Tetragonal ZrNbRu2 from first principles

This crystal was built from ZrMoRu2 (P4/mmm; itself made from TaRu by substitution) by replacing Mo by Nb.

How was it computed?
PBE: plane-wave DFT (VASP), gave the structure
MACE-MPA-0: machine-learned potential, relaxed for itself

Computing times, on virtual CPUs of a shared server
Method | k-points | One run
PBE (VASP) | 13×13×6 | 1.7 min on 1 CPU
MACE-MPA-0 | n/a | under 1 s on 1 CPU
One run is the wall time to compute the 4-atom cell from scratch, at fixed geometry with those k-points, plus any analysis of its bands, orbitals and charges, which differs between methods.

The density of states is a broadened average over interpolated bands, and can be 20% or more from the value at the Fermi level itself. The Fermi velocity is from interpolated bands, which at times puts it 10 to 20% too low.

Where are the atoms?
data_ZrNbRu2
_symmetry_space_group_name_H-M 'P4/mmm'
_symmetry_Int_Tables_number 123
_cell_length_a 3.184
_cell_length_b 3.184
_cell_length_c 6.59
_cell_angle_alpha 90
_cell_angle_beta 90
_cell_angle_gamma 90
loop_
_atom_site_label
_atom_site_fract_x
_atom_site_fract_y
_atom_site_fract_z
Zr1 0.5 0.5 0
Nb1 0.5 0.5 0.5
Ru1 0 0 0.2594

What does the calculation predict?
Property | PBE | MACE-MPA-0
Formation energy (eV/atom) | −0.410 | −0.398
Volume per atom (Å³) | 16.70 | 16.90
Bulk modulus (GPa) | n/a | 177
Density of states at E_F (states/eV per atom) | 0.90 | n/a
Mean Fermi velocity (10⁵ m/s) | 3.2 | n/a

It has no band gap in PBE, and the states at the Fermi level are mainly Ru d and Nb d.

What is known of its stability?
At 0 K, MACE-MPA-0 finds no imaginary vibration in a supercell of 16 atoms.